KInCl3 (R-3)

The starting structure is a calculated one from the Alexandria database (agm002204756).

r2SCAN: meta-GGA DFT (VASP), gave the structure
HSE06: hybrid DFT (VASP), at the r2SCAN geometry
PBEsol: plane-wave DFT (VASP), relaxed for itself
SevenNet-l3i5: machine-learned potential, relaxed for itself

Computing times, on virtual CPUs of a shared Intel Xeon server
Method | k-points | One run
r2SCAN (VASP) | 4×4×4 | not given
r2SCAN (GPAW) | 4×4×4 | 13 min on 2 CPUs
PBEsol (VASP) | 4×4×4 | not given
SCAN (GPAW) | 4×4×4 | 3.6 min on 8 CPUs
HSE06 (VASP) | 2×2×2 | not given
DD-PBE0 (VASP) | 2×2×2 | not given
SevenNet-l3i5 | n/a | under 1 s on 1 CPU
One run is the wall time to compute the 10-atom cell from scratch, at fixed geometry with those k-points, plus any analysis of its bands, orbitals and charges, which differs between methods. One run of DD-PBE0 (VASP) leaves out the run for its permittivity.

The crystal is trigonal (R-3). Its primitive cell in POSCAR format:
KInCl3
1.0
3.8997 2.2515 5.9215
-3.8997 2.2515 5.9215
0 -4.503 5.9215
Cl K In
6 2 2
Direct
0.1225 0.326 0.8
0.8775 0.674 0.2
0.8 0.1225 0.326
0.2 0.8775 0.674
0.326 0.8 0.1225
0.674 0.2 0.8775
0.2276 0.2276 0.2276
0.7724 0.7724 0.7724
0 0 0
0.5 0.5 0.5

K has 6 Cl at 3.15 to 3.30 Å; In has 6 Cl at 2.54 to 3.09 Å.

Property | r2SCAN | HSE06 | PBEsol | SevenNet-l3i5
Band gap (eV) | 2.58 | 3.11 | 1.97 | n/a
Formation energy (eV/atom) | −1.648 | n/a | −1.441 | −1.466
Volume per atom (Å³) | 31.19 | n/a | 30.44 | 32.50
Bulk modulus (GPa) | 18 | n/a | 19 | 15
Harmonic-mean electron mass (m_e) | 0.598 | n/a | 0.535 | n/a
Harmonic-mean hole mass (m_e) | 1.60 | n/a | 1.38 | n/a
Shear modulus (GPa) | 5 | n/a | 6 | 5
Debye temperature from elasticity (K) | 148 | n/a | 153 | 140

In r2SCAN the gap is indirect; the valence edge is mainly Cl p and In s; the conduction edge is mainly In s and Cl p. The hybrid DD-PBE0 in the program VASP disagrees on the band gap, giving 4.10 eV.

At 0 K, PBEsol finds no imaginary vibration at the zone centre, though SevenNet-l3i5 finds a vibration that is very soft or unstable.